Monoclinic GeWSSe3 from first principles

GeWSSe3 was built from SnMoSSe3 (Pm; itself made from SnSe2 by substitution) by replacing Mo by W, then replacing Sn by Ge.

Our DFT code relaxed the cell in r2SCAN+rVV10, with our DFT code's soft PAW datasets, plane waves to 500 eV, Gaussian smearing of 0.1 eV. A copy was also relaxed with rVV10 (our DFT code).

Computing times, on virtual CPUs of a shared AMD EPYC server
Method | k-points | One run
r2SCAN+rVV10 (our DFT code) | 6×10×5 | 2.2 min on 1 CPU
r2SCAN+rVV10 (VASP) | 6×10×5 | not given
rVV10 (our DFT code) | 6×10×5 | 81 s on 1 CPU
MS-B86bl (VASP) | 6×10×5 | not given
LAK (VASP) | 6×10×5 | not given
HSE06 (our DFT code) | 5×8×4 | 3.5 min on 2 CPUs
One run is the wall time to compute the 6-atom cell from scratch, at fixed geometry with those k-points, plus any analysis of its bands, orbitals and charges, which differs between methods.

A machine-learned potential finds that this structure, once disturbed, distorts and gains at least 20 meV per atom. The formation energy's elemental references include the S8 molecule. The density of states is a broadened average over interpolated bands, and can be 20% or more from the value at the Fermi level itself.

The crystal is monoclinic (Pm). Its primitive cell in fractional coordinates:
a, b, c = 5.888, 3.488, 6.517 Å; α, β, γ = 90°, 91.53°, 90°
S 0.7705 0.5 0.1857
Se 0.2487 0.5 0.8132
Se 0.7401 0 0.6701
Se 0.2444 0 0.3472
W 0.9623 0.5 0.4842
Ge 0.0342 0 0.9996

Formation energy (eV/atom): r2SCAN+rVV10 gives −0.338, rVV10 gives −0.289
Volume per atom (Å³): r2SCAN+rVV10 gives 22.30, rVV10 gives 23.39
Density of states at E_F (states/eV per atom): r2SCAN+rVV10 gives 0.21, rVV10 gives 0.22

It has no band gap in r2SCAN+rVV10, and the states at the Fermi level are mainly W d and Se p. It has none in HSE06 either.